Relaxed structures: Mg4S2SeTe

One point defect at a time was put into Mg4S2SeTe: Mg vacancy (next to 3 S and 1 Se); Te-on-Se antisite; Se-on-Te antisite. The perfect cell has 32 atoms. Its lattice was held, and the atoms relaxed.

A neutral Mg vacancy (next to 3 S and 1 Se) in Mg4S2SeTe (P3m1), 32-atom cell, spin-polarized, relaxed in PBE (VASP):
{"group": "P3m1", "cell": {"a": 8.43, "c": 13.818}, "sites": [["Mg", "1b", "1/3", "2/3", 0.2203], ["Mg", "1c", "2/3", "1/3", 0.5295], ["Mg", "1c", "2/3", "1/3", 0.9984], ["Mg", "3d", 0.0057, 0.5029, 0.7521], ["Mg", "3d", 0.1645, 0.329, 0.9948], ["Mg", "3d", 0.1668, 0.3336, 0.5321], ["Mg", "3d", 0.3326, 0.1663, 0.2228], ["S", "1c", "2/3", "1/3", 0.1793], ["S", "1c", "2/3", "1/3", 0.7029], ["S", "3d", 0.1662, 0.3324, 0.1771], ["S", "3d", 0.1741, 0.3482, 0.702], ["Se", "1a", 0, 0, 0.9346], ["Se", "3d", 0.5003, 0.0006, 0.9406], ["Te", "1b", "1/3", "2/3", 0.4279], ["Te", "3d", 0.3331, 0.1666, 0.4309]]}

A neutral Te-on-Se antisite in Mg4S2SeTe (P3m1), 32-atom cell, relaxed in PBE (VASP):
{"group": "P3m1", "cell": {"a": 8.43, "c": 13.818}, "sites": [["Mg", "1a", 0, 0, 0.7383], ["Mg", "1b", "1/3", "2/3", 0.2346], ["Mg", "1c", "2/3", "1/3", 0.0002], ["Mg", "1c", "2/3", "1/3", 0.5215], ["Mg", "3d", 0.0009, 0.5004, 0.7491], ["Mg", "3d", 0.1667, 0.3334, 0.5188], ["Mg", "3d", 0.1748, 0.3496, 0.0054], ["Mg", "3d", 0.3341, 0.167, 0.2302], ["S", "1c", "2/3", "1/3", 0.1785], ["S", "1c", "2/3", "1/3", 0.6996], ["S", "3d", 0.1679, 0.3359, 0.696], ["S", "3d", 0.1681, 0.3362, 0.1827], ["Se", "3d", 0.5003, 0.0006, 0.9369], ["Te", "1a", 0, 0, 0.9369], ["Te", "1b", "1/3", "2/3", 0.4343], ["Te", "3d", 0.3345, 0.1673, 0.4329]]}

A neutral Se-on-Te antisite in Mg4S2SeTe (P3m1), 32-atom cell, relaxed in PBE (VASP):
{"group": "P3m1", "cell": {"a": 8.43, "c": 13.818}, "sites": [["Mg", "1a", 0, 0, 0.2423], ["Mg", "1b", "1/3", "2/3", 0.5214], ["Mg", "1b", "1/3", "2/3", 0.9995], ["Mg", "1c", "2/3", "1/3", 0.746], ["Mg", "3d", 0.0008, 0.5004, 0.231], ["Mg", "3d", 0.166, 0.3321, 0.7497], ["Mg", "3d", 0.3174, 0.1587, 0.5152], ["Mg", "3d", 0.3328, 0.1664, 0.0023], ["S", "1b", "1/3", "2/3", 0.1784], ["S", "1b", "1/3", "2/3", 0.6997], ["S", "3d", 0.3307, 0.1653, 0.182], ["S", "3d", 0.3307, 0.1654, 0.6948], ["Se", "1a", 0, 0, 0.4357], ["Se", "1c", "2/3", "1/3", 0.9365], ["Se", "3d", 0.1662, 0.3324, 0.9377], ["Te", "3d", 0.5003, 0.0006, 0.434]]}
